Relaxed structures from a DFT study of Ga on Al's site in Y3Al5O12 (Ia-3d)

They can include metastable forms and reference structures, such as a clean host or a free molecule. Learned potentials proposed many of the starting structures, and made any amorphous part.

A periodic cell (Al19GaO48Y12), relaxed in r2SCAN:
80
Lattice="6.0052 6.0052 -6.0052 6.0052 6.0052 6.0052 6.0052 -6.0052 -6.0052" pbc="T T T"
O 11.644 0.645 -10.174
Al 10.507 0.002 -8.988
O 13.23 2.403 -8.639
O 9.368 1.214 -8.395
Al 12.013 3.003 -7.512
O 8.408 3.374 -7.22
O 7.791 -0.373 -6.613
O 6.649 -4.167 -6.378
O 11.41 1.786 -6.383
O 12.615 4.215 -6.374
Al 9.005 -1.502 -6.006
Y 9.004 1.5 -6.005
Al 9.029 4.498 -6.007
Y 14.998 4.503 -6.014
O 6.619 1.777 -5.64
O 10.223 -0.368 -5.407
O 7.843 5.635 -5.363
O 13.788 6.374 -5.396
O 8.411 -2.631 -4.788
O 14.412 2.636 -4.794
O 9.623 3.362 -4.794
Y 6.013 -2.985 -4.503
Al 6.006 2.982 -4.503
Y 12.008 3 -4.502
O 6.373 -0.599 -4.217
O 12.381 0.615 -4.228
O 11.634 5.403 -4.221
O 8.637 1.218 -3.608
O 15.39 4.795 -3.606
O 9.381 7.226 -3.604
O 4.792 2.389 -3.367
O 7.216 3.605 -3.378
O 13.225 8.405 -3.371
Y 4.501 0.001 -2.998
Al 7.511 -0.001 -3.004
Y 10.501 -0.001 -3.025
Al 9.008 3.004 -3.005
Al 15.014 3.005 -3.005
Y 7.519 6.013 -2.992
Al 10.506 6.006 -3.005
Y 13.51 6.001 -3.011
O 4.791 -2.401 -2.636
O 10.798 2.403 -2.63
O 13.226 3.619 -2.645
O 8.639 -1.219 -2.404
O 2.629 1.215 -2.404
O 9.377 4.79 -2.399
O 6.383 0.602 -1.787
O 5.641 5.394 -1.78
O 11.643 6.61 -1.793
Y 6.008 3.005 -1.505
Al 12.012 3.025 -1.509
Y 12.007 8.995 -1.502
O 8.394 2.642 -1.216
O 3.607 3.374 -1.217
O 9.609 8.64 -1.221
O 4.227 -0.37 -0.615
O 10.173 0.368 -0.649
O 7.798 6.373 -0.606
O 11.397 4.226 -0.37
Al 6.004 0 -0.002
Y 3.018 1.504 0.005
Al 8.988 1.504 -0.004
Y 9.016 4.503 0.002
Al 6.008 6.006 -0.001
Al 12.011 6.004 -0.003
Al 9.011 7.51 -0.004
O 5.404 1.792 0.366
O 6.609 4.219 0.372
O 11.366 10.175 0.368
O 10.226 6.382 0.602
O 9.61 2.626 1.21
Al 6.005 3.005 1.503
O 8.649 4.79 2.384
O 4.788 3.603 2.633
Al 3.003 3.004 3
Al 9.008 3.003 3
Al 7.515 6.005 2.979
O 6.373 5.362 4.161
Ga 6.007 6.005 6.001

A periodic cell (Al19GaO48Y12, charge +2), relaxed in r2SCAN:
80
Lattice="6.0052 6.0052 -6.0052 6.0052 6.0052 6.0052 6.0052 -6.0052 -6.0052" pbc="T T T"
O 11.513 -0.317 -10.384
Al 10.402 -0.219 -8.886
O 13.162 2.312 -8.707
O 9.452 1.183 -8.46
Al 12.008 2.973 -7.517
O 8.441 3.366 -7.252
O 7.777 -0.303 -6.603
O 11.396 1.785 -6.375
O 12.616 4.207 -6.388
O 6.603 -4.073 -6.289
Al 8.984 -1.467 -6.011
Y 9.044 1.522 -6.013
Al 9.046 4.51 -6.035
Y 14.883 4.517 -6.014
O 6.543 1.912 -5.668
O 7.821 5.665 -5.453
O 10.224 -0.36 -5.423
O 13.804 6.403 -5.403
O 5.329 4.427 -5.205
O 8.41 -2.586 -4.775
O 14.381 2.618 -4.791
O 9.61 3.385 -4.793
Y 6.081 -2.73 -4.502
Y 11.998 2.997 -4.496
Al 6.037 2.936 -4.368
O 6.368 -0.503 -4.233
O 12.371 0.604 -4.242
O 11.645 5.409 -4.227
O 8.638 1.22 -3.628
O 15.242 4.717 -3.573
O 9.369 7.23 -3.598
O 13.259 8.409 -3.388
O 4.775 2.387 -3.302
O 7.255 3.589 -3.317
Y 10.48 -0.039 -3.083
Al 3.071 -3.015 -3.031
Y 4.487 0.038 -2.966
Al 7.506 0.032 -2.988
Al 9.033 2.99 -2.988
Al 14.943 2.968 -2.977
Y 7.563 5.94 -2.99
Al 10.515 6.02 -3.017
Y 13.484 6.019 -3.02
O 4.827 -2.35 -2.641
O 10.788 2.374 -2.617
O 13.18 3.605 -2.623
O 8.591 -1.237 -2.417
O 2.58 1.197 -2.37
O 9.395 4.797 -2.406
O 6.386 0.625 -1.772
O 5.67 5.401 -1.776
O 11.636 6.667 -1.812
Y 12.066 8.979 -1.589
Al 11.96 3.069 -1.501
Y 6.037 2.986 -1.442
O 8.432 2.642 -1.192
O 3.586 3.394 -1.206
O 9.65 8.704 -1.179
O 10.218 0.327 -0.668
O 4.24 -0.346 -0.613
O 7.81 6.384 -0.63
O 11.388 4.31 -0.393
Ga 12.114 0.151 -0.255
Al 6.006 0.007 -0.001
Y 3.065 1.536 0.04
Al 9.049 1.501 -0.002
Y 9.022 4.521 0.006
Al 6.021 6.016 -0.006
Al 11.979 6.086 -0.028
Al 9.016 7.521 -0.004
O 5.401 1.795 0.386
O 6.627 4.229 0.38
O 10.227 6.411 0.613
O 9.739 2.592 1.211
Al 6.021 3.014 1.497
O 8.678 4.777 2.355
O 4.794 3.595 2.623
Al 7.527 5.984 2.919
Al 3.012 3.001 2.998
O 6.387 5.305 4.114

A periodic cell (Al19GaO48Y12), relaxed in r2SCAN:
80
Lattice="6.0052 6.0052 -6.0052 6.0052 6.0052 6.0052 6.0052 -6.0052 -6.0052" pbc="T T T"
O 11.641 0.597 -10.218
Al 10.511 -0.004 -9.002
Al 9.011 3 -9.004
O 13.216 2.402 -8.639
O 9.383 1.214 -8.401
Al 12.005 3 -7.505
O 8.408 3.366 -7.213
O 7.805 -0.368 -6.598
O 6.608 -4.221 -6.368
O 11.403 1.789 -6.367
O 12.625 4.211 -6.384
Al 9.016 -1.501 -5.999
Al 6.018 0 -5.987
Y 9.009 1.498 -5.996
Al 9.008 4.502 -5.998
Y 15.016 4.498 -6.004
Al 6.005 5.999 -6.001
O 6.62 1.789 -5.616
O 10.23 -0.37 -5.39
O 7.787 5.626 -5.399
O 13.811 6.367 -5.401
O 8.397 -2.622 -4.787
O 14.414 2.632 -4.785
O 9.609 3.376 -4.776
Y 6.006 -3.003 -4.504
Al 6 2.999 -4.494
Y 12.021 2.999 -4.5
O 6.373 -0.605 -4.209
O 12.382 0.601 -4.21
O 11.699 5.357 -4.241
O 8.642 1.21 -3.6
O 15.388 4.784 -3.598
O 9.324 7.247 -3.643
O 4.787 2.391 -3.362
O 7.21 3.598 -3.361
O 13.233 8.403 -3.372
Al 8.999 -2.993 -2.999
Y 4.497 -0.003 -2.998
Al 7.508 -0.003 -2.997
Y 10.513 -0.004 -2.996
Al 3.005 2.998 -2.994
Al 8.999 2.987 -2.994
Y 7.497 6.002 -2.997
Ga 10.511 6.002 -2.996
Y 13.529 6.002 -2.996
O 4.788 -2.398 -2.632
O 10.797 2.399 -2.629
O 13.233 3.6 -2.622
O 8.641 -1.215 -2.393
O 2.633 1.211 -2.392
O 9.323 4.758 -2.35
O 6.373 0.599 -1.785
O 5.635 5.401 -1.78
O 11.7 6.648 -1.752
Y 6.008 2.997 -1.494
Al 12.012 3.001 -1.496
Y 12.02 9.006 -1.495
O 8.397 2.616 -1.206
O 3.615 3.366 -1.204
O 9.608 8.627 -1.218
O 4.22 -0.372 -0.595
O 10.229 0.362 -0.602
O 7.787 6.377 -0.595
O 11.412 4.225 -0.372
Al 6.017 -0.006 -0.007
Y 2.994 1.497 0.005
Al 9.017 1.495 0.005
Y 9.001 4.501 0.006
Al 6.006 6.004 0.008
Al 9.008 7.502 0.004
O 5.408 1.776 0.381
O 6.608 4.214 0.373
O 11.402 10.215 0.373
O 10.225 6.371 0.607
O 9.619 2.632 1.217
Al 6.009 2.998 1.507
O 8.638 4.786 2.404
O 4.792 3.599 2.64
Al 7.509 6.002 3.009
O 6.376 5.397 4.221

A periodic cell (Al19GaO48Y12, charge +2), relaxed in r2SCAN:
80
Lattice="6.0052 6.0052 -6.0052 6.0052 6.0052 6.0052 6.0052 -6.0052 -6.0052" pbc="T T T"
O 11.658 0.627 -10.213
Al 10.518 0.014 -9.01
Al 9.026 3.016 -8.981
O 13.298 2.391 -8.66
O 9.372 1.217 -8.395
Al 12.034 3.006 -7.511
O 8.415 3.377 -7.198
O 7.826 -0.396 -6.532
O 6.612 -4.173 -6.386
O 11.416 1.765 -6.414
O 12.544 4.236 -6.308
Al 9.047 -1.521 -5.964
Y 9.013 1.495 -5.994
Al 9.019 4.517 -5.972
Y 15.017 4.506 -5.964
Al 6.09 0.036 -5.926
O 6.647 1.805 -5.576
O 10.248 -0.373 -5.373
O 7.792 5.675 -5.384
O 13.732 6.345 -5.372
O 14.412 2.634 -4.806
O 9.633 3.386 -4.753
O 8.511 -2.734 -4.737
Y 5.998 -3.015 -4.522
Y 12.006 2.869 -4.532
Al 5.986 3.017 -4.5
O 6.385 -0.658 -4.221
O 12.381 0.612 -4.215
O 11.309 5.713 -4.201
O 10.06 6.594 -3.942
O 8.641 1.208 -3.623
O 15.383 4.821 -3.627
O 4.767 2.407 -3.382
O 7.208 3.609 -3.382
O 13.23 8.424 -3.388
Y 4.481 0.017 -3.045
Al 7.487 0.035 -3.021
Y 10.519 0.028 -2.973
Al 8.957 2.935 -2.984
Al 15.012 3.04 -3.032
Y 7.494 5.953 -3.015
Y 13.564 6.094 -3.028
Al 8.981 -2.789 -2.927
O 4.823 -2.417 -2.652
O 13.145 3.715 -2.733
O 10.782 2.389 -2.634
O 2.599 1.258 -2.42
Ga 10.643 5.601 -2.35
O 8.609 -1.137 -2.335
O 9.177 4.66 -2.225
O 6.34 0.616 -1.841
O 5.659 5.393 -1.815
O 11.828 6.708 -1.67
Y 5.986 3.032 -1.52
Al 12.028 3.002 -1.545
Y 12.056 9.05 -1.485
O 9.588 8.596 -1.271
O 8.329 2.56 -1.188
O 3.561 3.4 -1.246
O 4.198 -0.365 -0.671
O 10.209 0.368 -0.569
O 7.779 6.378 -0.605
O 11.37 4.312 -0.546
Al 5.973 0.058 -0.113
Y 3.011 1.49 -0.119
Al 12.001 0.015 0.008
Al 8.976 1.478 0.026
Al 5.998 5.994 -0.009
Al 9.004 7.494 -0.005
Y 8.883 4.457 0.102
O 5.404 1.829 0.281
O 6.583 4.226 0.389
O 11.395 10.231 0.368
O 10.227 6.351 0.571
O 9.619 2.62 1.224
Al 5.966 2.985 1.5
O 8.636 4.794 2.429
O 4.768 3.594 2.664
Al 7.501 6.011 3.014
O 6.372 5.424 4.231

A periodic cell (Al19GaO48Y12, charge -2), relaxed in r2SCAN:
80
Lattice="6.0052 6.0052 -6.0052 6.0052 6.0052 6.0052 6.0052 -6.0052 -6.0052" pbc="T T T"
O 11.642 0.565 -10.24
Al 9.016 -2.986 -9.01
Al 10.515 -0.009 -9.009
O 13.184 2.438 -8.613
O 9.4 1.217 -8.418
Al 11.978 3.009 -7.501
O 8.427 3.349 -7.226
O 7.871 -0.362 -6.556
O 6.596 -4.236 -6.394
O 11.406 1.799 -6.358
O 12.641 4.22 -6.43
Al 9.065 -1.488 -5.998
Y 9.011 1.506 -6.004
Al 9.004 4.49 -6.02
Y 15.004 4.507 -6.031
Al 6.08 -0.03 -5.905
O 6.667 1.799 -5.553
O 7.755 5.574 -5.461
O 10.255 -0.343 -5.391
O 13.809 6.402 -5.439
O 8.339 -2.54 -4.818
O 14.419 2.65 -4.801
O 9.612 3.376 -4.794
Y 6.018 -3.062 -4.493
Al 6.012 3.028 -4.501
Y 12.019 3.037 -4.495
O 11.748 5.254 -4.314
O 6.383 -0.601 -4.169
O 12.392 0.604 -4.214
O 9.021 7.325 -3.83
O 8.671 1.233 -3.587
O 15.378 4.796 -3.616
O 4.796 2.424 -3.364
O 7.226 3.628 -3.369
O 13.301 8.473 -3.381
Ga 10.728 6.562 -3.194
Al 8.944 -2.956 -3.05
Al 3.015 -2.986 -3.011
Y 4.506 0.014 -3.001
Al 7.525 0.034 -2.992
Y 10.527 -0.007 -3.008
Al 9.049 3.082 -3.002
Y 7.554 5.973 -2.995
Y 13.474 6.029 -2.992
O 4.78 -2.39 -2.641
O 10.811 2.436 -2.627
O 13.253 3.605 -2.605
O 8.627 -1.191 -2.378
O 2.631 1.221 -2.428
O 9.397 4.877 -2.394
O 6.384 0.622 -1.794
O 5.629 5.402 -1.771
O 11.84 6.53 -1.555
Y 11.955 8.847 -1.558
Y 6.02 3.022 -1.479
Al 12.019 3.031 -1.49
O 9.564 8.599 -1.256
O 8.436 2.655 -1.225
O 3.62 3.385 -1.219
O 4.206 -0.39 -0.635
O 10.228 0.366 -0.616
O 7.785 6.354 -0.559
O 11.436 4.192 -0.298
Al 6.009 -0.022 -0.024
Y 2.945 1.502 -0.037
Al 9.028 1.515 -0.012
Y 9.067 4.523 -0.045
Al 6.015 5.973 0.031
Al 9.007 7.497 0.007
Al 12.01 11.966 -0.029
O 5.342 1.759 0.263
O 11.363 10.183 0.33
O 6.559 4.146 0.414
O 10.236 6.397 0.644
O 9.642 2.637 1.199
Al 5.907 2.845 1.571
O 8.674 4.81 2.388
O 4.718 3.722 2.592
Al 7.513 5.987 2.99
O 6.379 5.393 4.197

A periodic cell (Al39GaO96Y24), relaxed in r2SCAN:
160
Lattice="0 0 -12.0104 0 12.0104 0 12.0104 0 0" pbc="T T T"
O 5.403 1.783 -11.637
O 6.607 4.218 -11.642
O 0.602 7.794 -11.645
O 11.4 10.222 -11.645
O 7.803 0.375 -11.417
O 4.217 5.641 -11.406
O 10.22 6.376 -11.408
O 1.785 11.639 -11.408
O 9.618 2.637 -10.797
O 2.386 3.391 -10.798
O 8.401 8.64 -10.796
O 3.604 9.382 -10.79
Al 6.004 3.003 -10.507
Y 12.009 3.007 -10.509
Y 6.012 9.004 -10.515
Al 11.999 9.004 -10.513
O 5.695 11.365 -10.259
O 11.64 0.602 -10.223
O 0.363 5.404 -10.223
O 6.372 6.608 -10.224
O 3.312 1.252 -9.654
O 8.636 4.792 -9.615
O 2.631 7.216 -9.617
O 9.378 10.795 -9.612
O 7.222 2.4 -9.38
O 4.787 3.608 -9.375
O 10.788 8.399 -9.378
O 1.205 9.602 -9.383
Y 1.491 0 -9.009
Ga 4.503 0 -9.008
Y 7.519 0 -9.009
Al 10.508 0 -9.008
Al 2.99 3.02 -9.008
Al 9.005 3.004 -9.01
Al 1.496 6.005 -9.008
Y 4.503 6.006 -9.007
Al 7.505 6.005 -9.008
Y 10.505 6.006 -9.008
Al 2.991 8.991 -9.008
Al 9.005 9.007 -9.007
O 1.204 2.408 -8.634
O 10.788 3.612 -8.638
O 4.787 8.403 -8.641
O 7.222 9.611 -8.637
O 9.377 1.216 -8.406
O 2.631 4.795 -8.399
O 8.636 7.219 -8.401
O 3.313 10.759 -8.362
O 5.695 0.646 -7.757
O 6.372 5.403 -7.793
O 0.363 6.607 -7.793
O 11.64 11.408 -7.793
Y 6.011 3.008 -7.502
Al 11.999 3.007 -7.503
Al 6.004 9.009 -7.509
Y 12.009 9.004 -7.508
O 3.605 2.629 -7.226
O 8.401 3.371 -7.22
O 2.386 8.62 -7.219
O 9.618 9.374 -7.22
O 1.785 0.372 -6.609
O 10.22 5.636 -6.608
O 4.216 6.37 -6.609
O 7.803 11.636 -6.6
O 11.4 1.789 -6.372
O 0.602 4.218 -6.372
O 6.607 7.793 -6.375
O 5.403 10.228 -6.379
Al 0.003 0.002 -6.004
Al 6.017 0 -5.989
Al 3.003 1.5 -6.006
Y 9.008 1.5 -6.001
Y 3.002 4.5 -6.006
Al 9.007 4.502 -6.005
Al 6.003 6.006 -6.004
Al 12.008 6.004 -6.004
Al 3 7.499 -6.002
Y 9.007 7.506 -6.005
Y 2.997 10.505 -6.001
Al 9.019 10.506 -6.001
O 6.621 1.79 -5.617
O 5.399 4.217 -5.632
O 11.406 7.791 -5.635
O 0.607 10.223 -5.638
O 4.22 0.368 -5.401
O 7.79 5.634 -5.401
O 1.787 6.367 -5.397
O 10.231 11.641 -5.396
O 2.401 2.634 -4.791
O 9.612 3.373 -4.789
O 3.608 8.635 -4.792
O 8.405 9.375 -4.791
Y 0.001 3.003 -4.503
Al 6.008 3.006 -4.497
Al 0.001 9.007 -4.506
Y 6.006 9.008 -4.509
O 0.373 0.607 -4.217
O 11.642 5.398 -4.216
O 5.636 6.61 -4.217
O 6.376 11.402 -4.213
O 8.644 1.215 -3.605
O 3.372 4.791 -3.609
O 9.377 7.219 -3.61
O 2.636 10.795 -3.605
O 4.792 2.399 -3.367
O 7.221 3.612 -3.365
O 1.217 8.403 -3.374
O 10.798 9.611 -3.373
Al 1.504 0 -3.003
Y 4.505 0.001 -3.003
Al 7.512 0.001 -3.003
Y 10.513 0.001 -3.003
Al 3.005 3.004 -3.003
Al 9.01 3.004 -3.002
Y 1.502 6.005 -3.003
Al 4.504 6.005 -3.003
Y 7.507 6.005 -3.004
Al 10.509 6.006 -3.003
Al 3.005 9.007 -3.003
Al 9.01 9.007 -3.005
O 10.798 2.401 -2.633
O 1.218 3.608 -2.633
O 7.221 8.399 -2.641
O 4.792 9.612 -2.638
O 2.636 1.216 -2.4
O 9.377 4.792 -2.397
O 3.372 7.22 -2.398
O 8.644 10.796 -2.401
O 6.377 0.61 -1.793
O 5.636 5.4 -1.788
O 11.642 6.612 -1.79
O 0.372 11.404 -1.79
Al 0.002 3.005 -1.5
Y 6.008 3.004 -1.498
Y 0.001 9.008 -1.503
Al 6.008 9.005 -1.509
O 8.406 2.637 -1.215
O 3.608 3.376 -1.214
O 9.613 8.638 -1.218
O 2.401 9.377 -1.215
O 10.231 0.371 -0.609
O 1.787 5.644 -0.609
O 7.79 6.376 -0.605
O 4.221 11.644 -0.605
O 0.607 1.789 -0.369
O 11.406 4.221 -0.371
O 5.399 7.794 -0.373
O 6.621 10.222 -0.388
Al 0.003 -0.001 -0.002
Al 6.017 0.001 -0.017
Y 2.996 1.505 -0.004
Al 9.019 1.505 -0.004
Al 3 4.512 -0.003
Y 9.008 4.506 -0.001
Al 6.003 6.006 -0.002
Al 12.008 6.007 -0.002
Y 3.001 7.511 -0.001
Al 9.007 7.509 -0.002
Al 3.004 10.512 0
Y 9.009 10.51 -0.005

A periodic cell (Al19GaO48Y12), relaxed in HSE06:
80
Lattice="6.0052 6.0052 -6.0052 6.0052 6.0052 6.0052 6.0052 -6.0052 -6.0052" pbc="T T T"
O 11.644 0.597 -10.215
Al 10.511 -0.003 -9.002
Al 9.011 3.001 -9.004
O 13.213 2.401 -8.641
O 9.378 1.211 -8.402
Al 12.005 3 -7.503
O 8.409 3.363 -7.21
O 7.809 -0.365 -6.598
O 6.608 -4.216 -6.363
O 11.403 1.791 -6.363
O 12.624 4.208 -6.378
Al 9.016 -1.502 -5.999
Al 6.017 -0.001 -5.986
Y 9.011 1.5 -5.996
Al 9.008 4.5 -5.999
Y 15.016 4.499 -6.003
Al 6.006 6 -6.001
O 6.619 1.791 -5.621
O 10.226 -0.366 -5.392
O 7.792 5.631 -5.399
O 13.814 6.364 -5.401
O 8.398 -2.627 -4.791
O 14.414 2.636 -4.789
O 9.608 3.371 -4.78
Y 6.006 -3.003 -4.501
Al 6 2.999 -4.495
Y 12.021 2.997 -4.5
O 6.371 -0.606 -4.205
O 12.378 0.6 -4.207
O 11.701 5.358 -4.239
O 8.646 1.205 -3.601
O 15.383 4.788 -3.597
O 9.319 7.243 -3.641
O 4.791 2.392 -3.36
O 7.208 3.598 -3.359
O 13.229 8.404 -3.367
Al 8.999 -2.993 -3
Y 4.502 -0.003 -2.997
Al 7.508 -0.003 -2.997
Y 10.514 -0.003 -2.997
Al 3.005 2.998 -2.995
Al 8.999 2.985 -2.994
Y 7.494 6.002 -2.997
Ga 10.511 6.002 -2.997
Y 13.528 6.002 -2.997
O 4.791 -2.399 -2.634
O 10.801 2.4 -2.632
O 13.229 3.6 -2.627
O 8.646 -1.212 -2.393
O 2.638 1.208 -2.394
O 9.32 4.76 -2.353
O 6.37 0.6 -1.789
O 5.638 5.402 -1.784
O 11.701 6.645 -1.755
Y 6.005 2.996 -1.494
Al 12.013 3 -1.495
Y 12.021 9.007 -1.493
O 8.397 2.621 -1.203
O 3.612 3.363 -1.202
O 9.608 8.632 -1.214
O 4.215 -0.368 -0.594
O 10.226 0.36 -0.602
O 7.792 6.372 -0.594
O 11.413 4.219 -0.366
Al 6.017 -0.006 -0.008
Y 2.995 1.5 0.003
Al 9.016 1.495 0.005
Y 9.001 4.499 0.008
Al 6.006 6.004 0.007
Al 9.008 7.503 0.005
O 5.407 1.78 0.377
O 6.608 4.21 0.369
O 11.403 10.212 0.37
O 10.22 6.366 0.605
O 9.618 2.636 1.214
Al 6.008 2.998 1.507
O 8.643 4.791 2.405
O 4.795 3.599 2.644
Al 7.508 6.002 3.008
O 6.373 5.399 4.219

A periodic cell (Al19GaO48Y12, charge +1, net moment 1 μB), relaxed in HSE06:
80
Lattice="6.0052 6.0052 -6.0052 6.0052 6.0052 6.0052 6.0052 -6.0052 -6.0052" pbc="T T T"
O 11.644 0.611 -10.215
Al 10.517 0.006 -9
Al 9.028 2.993 -9.008
O 13.246 2.413 -8.626
O 9.382 1.211 -8.395
Al 12.018 3.002 -7.499
O 8.421 3.371 -7.212
O 7.755 -0.338 -6.644
O 6.606 -4.206 -6.366
O 11.408 1.789 -6.368
O 12.625 4.213 -6.364
Al 6.001 -5.993 -5.997
Al 8.985 -1.486 -6.034
Al 12 -0.009 -6.002
Y 9.015 1.51 -5.991
Al 9.011 4.506 -5.989
Y 15.01 4.532 -5.985
Al 6.003 0.007 -5.917
O 6.613 1.801 -5.631
O 10.198 -0.364 -5.41
O 7.781 5.628 -5.406
O 13.827 6.359 -5.397
O 8.386 -2.606 -4.812
O 14.436 2.648 -4.827
O 9.611 3.373 -4.774
Y 6.008 -2.998 -4.497
Al 5.99 3.004 -4.497
Y 12.011 2.988 -4.506
O 6.391 -0.615 -4.185
O 12.375 0.602 -4.214
O 11.719 5.381 -4.207
O 9.299 7.242 -3.688
O 8.649 1.186 -3.585
O 15.379 4.804 -3.606
O 4.787 2.397 -3.36
O 7.204 3.592 -3.363
O 13.231 8.376 -3.359
Al 9.008 -2.998 -3.073
Ga 10.46 5.99 -3.053
Y 4.508 -0.022 -2.972
Al 7.523 -0.027 -2.967
Y 10.522 0.002 -3.001
Al 3.013 2.997 -2.998
Al 8.992 2.98 -2.99
Y 7.473 5.993 -2.999
Y 13.561 5.996 -3.015
O 4.802 -2.402 -2.631
O 10.798 2.403 -2.632
O 13.234 3.598 -2.646
O 8.671 -1.256 -2.356
O 2.641 1.208 -2.412
O 9.308 4.762 -2.36
O 6.38 0.589 -1.776
O 5.637 5.394 -1.785
O 11.511 6.75 -1.701
Y 6.004 2.995 -1.492
Al 12.015 3.01 -1.503
Y 12.118 9.108 -1.493
O 9.713 8.461 -1.259
O 8.392 2.62 -1.2
O 3.599 3.376 -1.219
O 4.215 -0.363 -0.58
O 10.227 0.364 -0.606
O 7.793 6.352 -0.587
O 11.423 4.244 -0.379
Al 6.016 0 -0.007
Y 2.981 1.51 -0.024
Al 9.023 1.501 0.003
Y 8.989 4.477 0.013
Al 9.006 7.442 0.051
O 5.41 1.774 0.377
O 6.599 4.207 0.376
O 11.381 10.22 0.365
O 10.22 6.336 0.667
O 9.627 2.634 1.214
Al 6.01 2.986 1.51
O 8.635 4.775 2.414
O 4.805 3.594 2.654
Al 7.511 6.003 2.996
O 6.381 5.412 4.219

A periodic cell (Al19GaO48Y12, charge +2), relaxed in HSE06:
80
Lattice="6.0052 6.0052 -6.0052 6.0052 6.0052 6.0052 6.0052 -6.0052 -6.0052" pbc="T T T"
O 11.659 0.625 -10.207
Al 10.514 0.016 -9.008
Al 9.023 3.018 -8.979
O 13.298 2.389 -8.667
O 9.368 1.217 -8.393
Al 12.035 3 -7.515
O 8.414 3.381 -7.194
O 7.834 -0.385 -6.53
O 6.614 -4.174 -6.387
O 11.416 1.764 -6.412
O 12.546 4.227 -6.313
Al 5.998 -5.991 -5.993
Al 9.045 -1.52 -5.963
Y 9.012 1.502 -5.989
Al 9.024 4.521 -5.969
Y 15.014 4.505 -5.961
Al 6.09 0.032 -5.925
O 6.643 1.806 -5.582
O 10.244 -0.369 -5.374
O 7.798 5.678 -5.378
O 13.736 6.345 -5.372
O 14.41 2.635 -4.808
O 9.632 3.381 -4.758
O 8.515 -2.737 -4.739
Y 6.001 -3.017 -4.523
Y 12.009 2.864 -4.534
Al 5.987 3.018 -4.5
O 6.385 -0.656 -4.218
O 12.377 0.614 -4.21
O 11.299 5.71 -4.201
O 10.085 6.576 -3.956
O 8.646 1.206 -3.623
O 15.377 4.827 -3.626
O 4.766 2.414 -3.379
O 7.207 3.611 -3.377
O 13.222 8.427 -3.382
Y 4.487 0.017 -3.048
Al 7.492 0.035 -3.023
Y 10.519 0.031 -2.972
Al 8.96 2.934 -2.984
Al 15.005 3.043 -3.032
Y 7.477 5.938 -3.01
Y 13.563 6.102 -3.025
Al 8.982 -2.79 -2.927
O 4.825 -2.421 -2.654
O 13.141 3.717 -2.735
O 10.789 2.387 -2.637
O 2.606 1.254 -2.42
Ga 10.634 5.615 -2.361
O 8.615 -1.139 -2.342
O 9.18 4.665 -2.219
O 6.343 0.617 -1.847
O 5.653 5.39 -1.815
O 11.823 6.697 -1.668
Y 5.987 3.029 -1.518
Al 12.029 3.005 -1.542
Y 12.049 9.048 -1.487
O 9.587 8.606 -1.264
O 8.333 2.566 -1.185
O 3.561 3.399 -1.243
O 4.2 -0.362 -0.678
O 10.208 0.368 -0.566
O 7.778 6.373 -0.606
O 11.372 4.303 -0.533
Al 5.978 0.053 -0.124
Y 3.013 1.488 -0.127
Al 8.977 1.482 0.029
Al 5.998 5.993 -0.006
Al 8.999 7.495 -0.008
Y 8.884 4.461 0.102
O 5.409 1.826 0.275
O 6.585 4.222 0.387
O 11.393 10.228 0.365
O 10.221 6.353 0.572
O 9.619 2.625 1.226
Al 5.963 2.982 1.497
O 8.637 4.799 2.427
O 4.77 3.596 2.664
Al 7.5 6.012 3.016
O 6.368 5.426 4.231

A periodic cell (Al19GaO48Y12, charge -2), relaxed in HSE06:
80
Lattice="6.0052 6.0052 -6.0052 6.0052 6.0052 6.0052 6.0052 -6.0052 -6.0052" pbc="T T T"
O 11.661 0.571 -10.229
Al 10.532 -0.009 -9.005
O 13.2 2.436 -8.631
O 9.405 1.207 -8.411
Al 12 3.002 -7.501
O 8.443 3.349 -7.204
O 7.852 -0.359 -6.575
O 6.607 -4.225 -6.387
O 11.406 1.808 -6.351
O 12.636 4.213 -6.405
Al 9.05 -1.486 -6.004
Y 9.014 1.507 -5.996
Al 9.014 4.492 -5.997
Y 15.012 4.497 -6.026
Al 6.048 -0.028 -5.948
O 6.644 1.792 -5.6
O 10.242 -0.338 -5.407
O 7.776 5.598 -5.439
O 13.809 6.369 -5.402
O 8.362 -2.574 -4.821
O 14.42 2.651 -4.81
O 9.604 3.366 -4.775
Y 6.006 -3.051 -4.497
Al 5.989 3.002 -4.519
Y 11.976 3.059 -4.495
O 11.679 5.314 -4.303
O 6.378 -0.601 -4.192
O 12.381 0.606 -4.204
O 9.123 7.29 -3.764
O 8.66 1.212 -3.601
O 15.39 4.796 -3.613
O 4.782 2.404 -3.37
O 7.19 3.585 -3.385
O 13.352 8.529 -3.373
Ga 10.881 6.791 -3.324
Al 3.042 -2.966 -2.999
Al 8.957 -2.946 -3.044
Y 4.504 0.024 -3.016
Al 7.514 0.02 -3
Y 10.523 0.003 -2.999
Al 9.005 3.036 -2.97
Al 15.013 3.017 -3.013
Y 7.591 5.94 -2.98
Y 13.507 6.018 -2.988
O 4.803 -2.391 -2.64
O 10.803 2.415 -2.618
O 13.229 3.613 -2.632
O 8.623 -1.191 -2.373
O 2.624 1.23 -2.417
O 9.241 4.73 -2.285
O 6.369 0.593 -1.804
O 5.651 5.398 -1.777
O 11.777 6.525 -1.62
Y 11.996 8.897 -1.561
Y 6.016 3.024 -1.487
Al 12.012 3.027 -1.494
O 9.592 8.606 -1.257
O 8.373 2.567 -1.198
O 3.6 3.386 -1.225
O 4.195 -0.379 -0.633
O 10.226 0.353 -0.597
O 7.783 6.371 -0.559
O 11.434 4.186 -0.306
Y 9.037 4.499 -0.072
Al 6.004 -0.022 -0.035
Y 2.952 1.506 -0.046
Al 9.02 1.491 0.02
Al 6.018 5.975 0.032
Al 9.013 7.497 -0.002
Al 12.016 11.971 -0.012
O 5.345 1.778 0.236
O 11.37 10.185 0.329
O 6.57 4.158 0.403
O 10.224 6.38 0.632
O 9.661 2.638 1.195
Al 5.94 2.867 1.572
O 8.691 4.83 2.412
O 4.736 3.769 2.596
Al 7.512 5.994 2.996
O 6.383 5.404 4.211
